Computed properties of Ta2Nb2AlVN6 (P-6)

Ta2Nb2AlVN6 was modelled from TaNbVN3 (P-6; itself made from TaN by substitution) by replacing 50% of the V by Al in an ordered pattern.

How was it computed?
Structure relaxed by PBE in the program VASP. Relaxed separately: the machine-learned potential PET-MAD-S 1.6.

Computing times, on virtual CPUs of a shared server
Method | k-points | One run
PBE (VASP) | 7×7×6 | 3.5 min on 2 CPUs
r2SCAN (VASP) | 7×7×6 | 6.2 min on 4 CPUs
PET-MAD-S 1.6 | n/a | under 1 s on 1 CPU
One run is the wall time to compute the 12-atom cell from scratch, at fixed geometry with those k-points, plus any analysis of its bands, orbitals and charges, which differs between methods.

A machine-learned potential finds that this structure, once disturbed, distorts and gains at least 6 meV per atom. The density of states is a broadened average over interpolated bands, and can be 20% or more from the value at the Fermi level itself. The orbitals' densities at the program's own Fermi level add up to more than the PBE density of states. Two such values in three are over 10% too low, and some by half. A review of the runs doubts the density of states, as the average over energy may be far from the value at the Fermi level itself, and can even change the other way.

Where are the atoms?
{"space_group": "P-6 (No. 174)", "abc_angstrom": [5.126, 5.126, 5.838], "angles": [90, 90, 120], "sites": [["N", "3j", 0.003, 0.3728, 0], ["N", "3k", 0.0031, 0.3729, 0.5], ["Al", "1a", 0, 0, 0], ["V", "1b", 0, 0, 0.5], ["Nb", "2i", 0.6667, 0.3333, 0.2538], ["Ta", "2h", 0.3333, 0.6667, 0.2523]]}

What is known of its stability?
At 0 K, PET-MAD-S 1.6 finds it unstable, with imaginary vibration at the zone centre (down to 75i cm⁻¹).

What does the calculation predict?
Property | Method and value
Formation energy (eV/atom) | PBE gives −1.041, PET-MAD-S 1.6 gives −1.213
Volume per atom (Å³) | PBE gives 11.07, PET-MAD-S 1.6 gives 10.92
Bulk modulus (GPa) | PET-MAD-S 1.6 gives 277
Density of states within 0.4 eV of E_F (states/eV per atom) | PBE gives 0.31

It has no band gap in PBE, and the states at the Fermi level are mainly V d, Nb d and Ta d.